Computed properties of Mn2NiAgSb2 (R3m)

This crystal was built from Mn2NiCuSb2 (R3m; itself made from NiMnSb by substitution) by replacing Cu by Ag.

How was it computed?
The geometry is from PBEsol (Quantum ESPRESSO, 50 Ry cutoff) under symmetry constraints. Values from the machine-learned potential PET-OMat-S follow a separate relaxation.

Computing times, on virtual CPUs of a shared server
Method | k-points | One run
PBEsol (Quantum ESPRESSO) | 11×11×11 | 9.2 min on 16 CPUs
PET-OMat-S | n/a | under 1 s on 1 CPU
One run is the wall time to compute the 6-atom cell from scratch, at fixed geometry with those k-points, plus any analysis of its bands, orbitals and charges, which differs between methods.

The density of states is a broadened average over interpolated bands, and can be 20% or more from the value at the Fermi level itself. The formation energy's elemental references include antiferromagnetic fcc Mn. The spins were started parallel, and another order may lie lower.

What does the calculation predict?
Formation energy (eV/atom): PBEsol gives 0.082, PET-OMat-S gives 0.016
Spin moment per atom (μB): PBEsol gives 1.47
Volume per atom (Å³): PBEsol gives 18.78, PET-OMat-S gives 19.77
Bulk modulus (GPa): PET-OMat-S gives 84
Density of states at E_F (states/eV per atom): PBEsol gives 0.31

It has no band gap in PBEsol.

What is known of its stability?
At 0 K, PET-OMat-S finds no imaginary vibration in a supercell of 24 atoms. In PBEsol it is unstable against its elements.

Where are the atoms?
Trigonal, R3m (No. 160, hexagonal axes), with a = 4.276 Å, c = 21.344 Å
Mn 3a (0, 0, 0.3704), 3a (0, 0, 0.8832)
Ni 3a (0, 0, 0.9983)
Ag 3a (0, 0, 0.5013)
Sb 3a (0, 0, 0.1160), 3a (0, 0, 0.6308)